Relaxed structures: Ta3NbO10

In Ta3NbO10, every Nb atom was replaced by V or Sb. Each began in the structure of Ta3NbO10, and the atoms and the lattice relaxed within its symmetry.

Ta3VO10 (Pm), relaxed in PBE (VASP):
{"group": "Pm", "cell": {"a": 3.928, "b": 3.817, "c": 12.823, "beta": 90.09}, "sites": [["O", "1a", 0.0006, 0, 0.3198], ["O", "1a", 0.0072, 0, 0.6772], ["O", "1a", 0.4811, 0, 0.8479], ["O", "1a", 0.4884, 0, 0.1487], ["O", "1a", 0.9886, 0, 0.9959], ["O", "1b", 0.0044, 0.5, 0.5112], ["O", "1b", 0.4953, 0.5, 0.6496], ["O", "1b", 0.508, 0.5, 0.3622], ["O", "1b", 0.9922, 0.5, 0.8054], ["O", "1b", 0.9965, 0.5, 0.1884], ["Ta", "1a", 0.9532, 0, 0.8443], ["Ta", "1a", 0.9661, 0, 0.1432], ["Ta", "1b", 0.0323, 0.5, 0.36], ["V", "1b", 0.086, 0.5, 0.6462]]}

Ta3SbO10 (Pm), relaxed in PBE (VASP):
{"group": "Pm", "cell": {"a": 3.879, "b": 3.881, "c": 13.152, "beta": 90.01}, "sites": [["O", "1a", 0.0001, 0, 0.0006], ["O", "1a", 0.4999, 0, 0.8536], ["O", "1a", 0.5008, 0, 0.1463], ["O", "1a", 0.9997, 0, 0.6877], ["O", "1a", 0.9999, 0, 0.3146], ["O", "1b", 0.0002, 0.5, 0.185], ["O", "1b", 0.4994, 0.5, 0.3478], ["O", "1b", 0.4997, 0.5, 0.6447], ["O", "1b", 0.9996, 0.5, 0.4991], ["O", "1b", 0.9998, 0.5, 0.8114], ["Sb", "1b", 0.9997, 0.5, 0.6476], ["Ta", "1a", 0.0031, 0, 0.1487], ["Ta", "1a", 0.9999, 0, 0.8567], ["Ta", "1b", 0.9983, 0.5, 0.3562]]}

Ta3VO10 (Pm), held on the lattice of Ta3NbO10, relaxed in PBE (VASP):
{"group": "Pm", "cell": {"a": 3.927, "b": 3.863, "c": 13.095, "beta": 90.05}, "sites": [["O", "1a", 0.0004, 0, 0.3204], ["O", "1a", 0.0026, 0, 0.6796], ["O", "1a", 0.4866, 0, 0.8496], ["O", "1a", 0.4938, 0, 0.1489], ["O", "1a", 0.9908, 0, 0.9965], ["O", "1b", 0.0031, 0.5, 0.5106], ["O", "1b", 0.4869, 0.5, 0.6487], ["O", "1b", 0.5037, 0.5, 0.3628], ["O", "1b", 0.9922, 0.5, 0.8057], ["O", "1b", 0.9981, 0.5, 0.1888], ["Ta", "1a", 0.9628, 0, 0.844], ["Ta", "1a", 0.9776, 0, 0.1413], ["Ta", "1b", 0.0245, 0.5, 0.3588], ["V", "1b", 0.0769, 0.5, 0.644]]}
